Computed properties of Mg2YZn3 (P4/mmm)

Mg2YZn3 was modelled from Mg2YPd3 (P4/mmm) by replacing Pd by Zn.

Structure relaxed by r2SCAN in our DFT code. Relaxed separately: the hybrid HSE06 (our DFT code).

Computing times, on virtual CPUs of a shared AMD EPYC server
Method | k-points | One run
r2SCAN (our DFT code) | 10×10×4 | 38 s on 1 CPU
r2SCAN+SOC (our DFT code) | 10×10×4 | 66 s on 1 CPU
HSE12s (our DFT code) | 8×8×3 | 55 s on 2 CPUs
HSE06 (our DFT code) | 8×8×3 | 48 s on 2 CPUs
One run is the wall time to compute the 6-atom cell from scratch, at fixed geometry with those k-points, plus any analysis of its bands, orbitals and charges, which differs between methods.

The plasma energy is the unscreened one, from the bands' slopes on the Fermi surface, which was sampled on a fine grid of its own, and not on the k-mesh. It is not the plasmon's energy, which is shifted by transitions between bands. Among metals that have been measured, Drude fits to optical data mostly come within 10% of such values for simple and noble metals. They are up to about 40% lower for transition metals and their compounds, and lower still for strongly correlated ones. The mean over directions is a root mean square. The product ρλ of resistivity and mean free path follows from the Fermi surface alone, which was sampled on a fine grid of its own, and not on the k-mesh. It assumes one mean free path λ for all electrons, and gives neither ρ nor λ by itself. The smaller it is, the less resistivity a thin film's or wire's surfaces add. As a guide to real films it is rough: among metals that have been measured, fits to resistivity against thickness match it for some, and are larger for most, at times tenfold. The mean over directions is a harmonic one. HSE06 tends to make a metal's bands too wide and its moments too large, so a GGA is often nearer to measurement.

Tetragonal, P4/mmm (No. 123), with a = 3.331 Å, c = 10.221 Å
Mg 2g (0, 0, 0.3440)
Y 1a (0, 0, 0)
Zn 1d (1/2, 1/2, 1/2), 2h (1/2, 1/2, 0.1926)

Method | Formation energy (eV/atom) | Volume per atom (Å³) | Drude plasma energy (mean over directions), in eV | Resistivity times mean free path, ρλ (mean over directions), in 10⁻¹⁶ Ω m²
r2SCAN | −0.198 | 18.90 | 5.35 | 13.2
HSE06 | −0.177 | 19.63 | n/a | n/a

It has no band gap in r2SCAN. It has none in HSE12s or HSE06 either.

At 0 K, PBEsol in our DFT code finds an imaginary vibration in a supercell of 192 atoms, which may only come from too few k-points, though PBEsol in the program VASP finds no imaginary vibration at the zone centre.